Crystal record: PbGe4 (R3m)

This crystal was modelled from SnGe4 (R3m; itself made from Ge by substitution) by replacing Sn by Pb.

How was it computed?
r2SCAN: meta-GGA DFT (our DFT code), gave the structure
PBEsol: plane-wave DFT (our DFT code), relaxed for itself

Computing times, on virtual CPUs of a shared AMD EPYC server
Method | k-points | One run
r2SCAN (our DFT code) | 9×9×9 | 1.8 min on 2 CPUs
PBEsol (our DFT code) | 9×9×9 | 2.4 min on 1 CPU
OFR2 (VASP) | 9×9×9 | not given
MS2 (VASP) | 9×9×9 | not given
HISS (our DFT code) | 5×5×5 | 2.6 min on 6 CPUs
HSE06 (our DFT code) | 9×9×9 | 3 min on 16 CPUs
One run is the wall time to compute the 10-atom cell from scratch, at fixed geometry with those k-points, plus any analysis of its bands, orbitals and charges, which differs between methods.

For the thermal conductivity, force constants were fitted to randomly displaced supercells, with k-meshes of their own, for the phonons' Boltzmann equation with three-phonon, four-phonon and isotope scattering. The crystal is perfect, ordered and at its 0 K volume, and conduction and scattering by electrons are left out. With r2SCAN or PBEsol, half of about 90 measured crystals came within a fifth and nine in ten within a factor of 2, not counting the softest and most anharmonic, for which no value is given. Where a gap was too narrow for Born charges, long-range dipole forces are left out, which in tests changed a value by up to about 10%. A random alloy can conduct several times less than an ordered one, and tens of times less if its masses differ widely. A learned potential lacks long-range dipole forces, and is typically 10 to 25% from DFT.

What does the calculation predict?
Property | Method and value
Formation energy (eV/atom) | r2SCAN gives 0.154, PBEsol gives 0.167
Volume per atom (Å³) | r2SCAN gives 26.36, PBEsol gives 26.23
Mean lattice thermal conductivity at 300 K (W/(m K)) | r2SCAN gives 9.4
Bulk modulus (GPa) | PBEsol gives 54

It has no band gap in r2SCAN, and the states at the Fermi level are mainly Ge p and Ge s. It has none in HSE06 either. With a new fit of force constants to other supercells, with denser k-meshes, and a denser mesh of phonons, r2SCAN gives a mean lattice thermal conductivity at 300 K of 10.6 W/(m K). The machine-learned potential PET-OMat-S disagrees on the mean lattice thermal conductivity at 300 K, giving 4.6 W/(m K).

What is known of its stability?
At 0 K, r2SCAN finds no imaginary vibration at the zone centre, though PBEsol finds a vibration that is very soft or unstable. In r2SCAN it is unstable against its elements.

Where are the atoms?
The crystal is trigonal (R3m). Its primitive cell in POSCAR format:
PbGe4
1.0
2.0948 3.6283 0
-2.0948 3.6283 0
0 -2.4189 17.3394
Ge Pb
8 2
Direct
0.9957 0.9957 0.9871
0.6477 0.6477 0.943
0.6001 0.6001 0.8003
0.2521 0.2521 0.7563
0.2045 0.2045 0.6135
0.8566 0.8566 0.5698
0.4493 0.4493 0.348
0.0428 0.0428 0.1285
0.8039 0.8039 0.4116
0.3974 0.3974 0.1921